Relaxed structures from a DFT study of InGaZnO4 (R3m) with Ti on 4% of the Ga sites (4.9×10²⁰ cm⁻³); crystal with Ga and Zn in separate layers, periodic array of neutral dopants, at the undoped r2SCAN lattice

They can include metastable forms, forms that only their symmetry keeps from distorting, and reference structures, such as a clean host or a free molecule. Many lattices were held, and may come from another functional.

A doped cell (24 Ga, 25 In, 100 O, 1 Ti and 25 Zn atoms), relaxed in r2SCAN on the undoped crystal's lattice:
175
Lattice="0 -9.557 -8.5883 8.2766 -4.7785 8.5883 -8.2766 -4.7785 8.5883" pbc="T T T"
Ti -1.655 -10.513 -6.058
Ga 1.683 -10.524 -6.056
O -0.037 -9.579 -6.064
Ga 0.004 -7.616 -6.056
O -1.655 -10.513 -4.105
O 1.638 -10.503 -4.114
O 0 -7.665 -4.114
In 4.967 -12.421 -3.05
In 0.003 -3.823 -3.05
In -4.968 -12.425 -3.038
In -1.655 -12.437 -2.992
In 1.658 -12.425 -3.038
In -3.322 -9.551 -2.992
In 0.011 -9.551 -2.992
In 3.315 -9.555 -3.037
In -1.655 -6.687 -3.038
In 1.66 -6.687 -3.037
O -3.312 -11.469 -1.975
O 0.002 -11.469 -1.975
O 3.311 -11.469 -1.981
O -1.655 -8.599 -1.975
O 1.665 -8.596 -1.972
O 0 -5.734 -1.981
Zn -3.313 -11.47 0.002
Zn 0.003 -11.47 0.002
Zn 3.31 -11.468 -0.012
Zn -1.655 -8.598 0.002
Zn 1.66 -8.598 -0.002
Zn 0.001 -5.735 -0.012
O -1.655 -12.426 0.548
O -3.313 -9.556 0.548
O 0.002 -9.556 0.548
O -4.972 -12.427 0.554
O 1.661 -12.427 0.554
O 4.967 -12.446 0.572
O 3.316 -9.561 0.552
O -1.655 -6.683 0.554
O 1.655 -6.684 0.552
O -0.018 -3.811 0.572
Ga -3.305 -15.293 2.522
Ga -0.006 -15.293 2.522
Ga 3.283 -15.302 2.533
O 5.003 -14.357 2.524
O -4.961 -14.335 2.51
O -1.655 -14.336 2.5
O 1.651 -14.335 2.51
Ga -4.962 -12.422 2.526
Ga -1.655 -12.424 2.524
Ga 1.651 -12.422 2.526
Ga 4.962 -12.394 2.533
O -6.619 -11.465 2.51
O -3.309 -11.468 2.5
O -0.001 -11.468 2.5
O 3.308 -11.465 2.51
O 6.621 -11.461 2.51
Ga -6.62 -9.551 2.522
Ga -3.311 -9.557 2.524
Ga 0 -9.557 2.524
Ga 3.31 -9.551 2.522
Ga 6.621 -9.545 2.521
O -4.966 -8.601 2.5
O -1.655 -8.603 2.5
O 1.656 -8.601 2.5
O 4.966 -8.6 2.506
Ga -4.97 -6.694 2.522
Ga -1.655 -6.695 2.526
Ga 1.66 -6.694 2.522
Ga 4.967 -6.689 2.515
O -3.313 -5.739 2.51
O 0.002 -5.739 2.51
O 3.312 -5.735 2.506
Ga -3.334 -3.841 2.533
Ga 0.024 -3.841 2.533
Ga 3.321 -3.829 2.521
O 1.662 -2.871 2.51
O -1.655 -2.824 2.524
O -3.31 -15.29 4.477
O -0.001 -15.29 4.477
O 3.328 -15.282 4.474
O -4.967 -12.425 4.477
O -1.655 -12.426 4.475
O 1.657 -12.425 4.477
O 4.966 -12.444 4.474
O -6.62 -9.557 4.477
O -3.312 -9.556 4.475
O 0.002 -9.556 4.475
O 3.309 -9.557 4.477
O 6.621 -9.561 4.475
O -4.965 -6.691 4.477
O -1.655 -6.688 4.477
O 1.654 -6.691 4.477
O 4.962 -6.692 4.47
O -3.294 -3.813 4.474
O -0.017 -3.813 4.474
O 3.307 -3.821 4.475
In -0.001 -17.2 5.538
In -3.309 -11.467 5.548
In -0.002 -11.467 5.548
In -1.655 -8.603 5.548
In 4.963 -8.602 5.538
In -6.619 -5.737 5.538
In 3.309 -5.737 5.538
In 6.621 -5.734 5.516
In -1.655 -14.335 5.554
In 1.651 -14.333 5.551
In 3.306 -11.466 5.551
In -4.966 -8.602 5.554
In 1.655 -8.602 5.554
In -3.311 -5.739 5.551
In 0 -5.739 5.551
O -1.655 -16.254 6.613
O 1.655 -16.247 6.607
O -3.31 -13.379 6.608
O -0.001 -13.379 6.608
O 3.301 -13.374 6.616
O -4.965 -10.512 6.608
O -1.655 -10.513 6.605
O 1.654 -10.512 6.608
O 4.966 -10.513 6.607
O -6.627 -7.642 6.613
O -3.311 -7.647 6.608
O 0 -7.647 6.608
O 3.317 -7.642 6.613
O 6.621 -7.641 6.591
O -4.966 -4.778 6.607
O -1.655 -4.789 6.616
O 1.656 -4.778 6.607
O 4.97 -4.781 6.591
Zn 6.621 -7.666 8.532
Zn 4.948 -4.768 8.532
Zn -1.655 -16.249 8.577
Zn 1.656 -16.246 8.576
Zn -3.309 -13.379 8.574
Zn -0.002 -13.379 8.574
Zn 3.306 -13.377 8.586
Zn -4.964 -10.512 8.574
Zn -1.655 -10.513 8.571
Zn 1.654 -10.512 8.574
Zn 4.965 -10.513 8.576
Zn -6.623 -7.645 8.577
Zn -3.311 -7.647 8.574
Zn 0 -7.647 8.574
Zn 3.312 -7.645 8.577
Zn -4.965 -4.779 8.576
Zn -1.655 -4.784 8.586
Zn 1.655 -4.779 8.576
O -1.655 -14.341 9.139
O 1.65 -14.339 9.14
O -3.31 -11.468 9.136
O -0.001 -11.468 9.136
O 3.311 -11.462 9.14
O -4.971 -8.598 9.139
O -1.655 -8.602 9.136
O 1.66 -8.598 9.139
O -3.316 -5.737 9.14
O 0.006 -5.737 9.14
O 6.621 -5.734 9.144
O -0.001 -17.224 9.16
O 4.984 -8.59 9.16
O -6.641 -5.724 9.16
O 3.33 -5.724 9.16
O 0 -13.378 11.094
Ga -0.001 -11.468 11.104
O -1.655 -10.513 11.097
O 1.654 -10.514 11.094
Ga -1.655 -8.602 11.104
Ga 1.645 -8.607 11.109
O -3.309 -7.646 11.094
O -0.002 -7.646 11.094
O 3.304 -7.649 11.098
O 0.004 -11.471 13.058
O -1.655 -8.596 13.058
O 1.659 -8.599 13.063
O -0.004 -9.56 15.179
Zn 0.018 -9.547 17.12
